Relaxed structures: PdTe

Hydrostatic pressure was applied to PdTe. The atoms and the lattice relaxed at each pressure.

PdTe (P63/mmc), relaxed in rev-vdW-DF2 (CP2K):
{"group": "P6_3/mmc", "cell": {"a": 4.235, "c": 5.75}, "sites": [["Pd", "2a", 0, 0, 0], ["Te", "2c", "1/3", "2/3", 0.25]]}

PdTe (P63/mmc), at 1 GPa, relaxed in PBEsol (our DFT code):
{"group": "P6_3/mmc", "cell": {"a": 4.147, "c": 5.596}, "sites": [["Pd", "2a", 0, 0, 0], ["Te", "2c", "1/3", "2/3", 0.25]]}

PdTe (P63/mmc), at 1 GPa, relaxed in PBE (VASP):
{"group": "P6_3/mmc", "cell": {"a": 4.2, "c": 5.711}, "sites": [["Pd", "2a", 0, 0, 0], ["Te", "2c", "1/3", "2/3", 0.25]]}

PdTe (P63/mmc), at 1 GPa, relaxed in rev-vdW-DF2 (CP2K):
{"group": "P6_3/mmc", "cell": {"a": 4.221, "c": 5.728}, "sites": [["Pd", "2a", 0, 0, 0], ["Te", "2c", "1/3", "2/3", 0.25]]}

PdTe (P63/mmc), at 2 GPa, relaxed in PBEsol (our DFT code):
{"group": "P6_3/mmc", "cell": {"a": 4.136, "c": 5.58}, "sites": [["Pd", "2a", 0, 0, 0], ["Te", "2c", "1/3", "2/3", 0.25]]}

PdTe (P63/mmc), at 2 GPa, relaxed in PBE (VASP):
{"group": "P6_3/mmc", "cell": {"a": 4.188, "c": 5.691}, "sites": [["Pd", "2a", 0, 0, 0], ["Te", "2c", "1/3", "2/3", 0.25]]}

PdTe (P63/mmc), at 2 GPa, relaxed in rev-vdW-DF2 (CP2K):
{"group": "P6_3/mmc", "cell": {"a": 4.209, "c": 5.709}, "sites": [["Pd", "2a", 0, 0, 0], ["Te", "2c", "1/3", "2/3", 0.25]]}

PdTe (P63/mmc), at 3 GPa, relaxed in PBEsol (our DFT code):
{"group": "P6_3/mmc", "cell": {"a": 4.126, "c": 5.565}, "sites": [["Pd", "2a", 0, 0, 0], ["Te", "2c", "1/3", "2/3", 0.25]]}

PdTe (P63/mmc), at 3 GPa, relaxed in PBE (VASP):
{"group": "P6_3/mmc", "cell": {"a": 4.176, "c": 5.672}, "sites": [["Pd", "2a", 0, 0, 0], ["Te", "2c", "1/3", "2/3", 0.25]]}

PdTe (P63/mmc), at 3 GPa, relaxed in r2SCAN (our DFT code):
{"group": "P6_3/mmc", "cell": {"a": 4.149, "c": 5.675}, "sites": [["Pd", "2a", 0, 0, 0], ["Te", "2c", "1/3", "2/3", 0.25]]}

PdTe (P63/mmc), at 3 GPa, relaxed in rev-vdW-DF2 (CP2K):
{"group": "P6_3/mmc", "cell": {"a": 4.197, "c": 5.691}, "sites": [["Pd", "2a", 0, 0, 0], ["Te", "2c", "1/3", "2/3", 0.25]]}
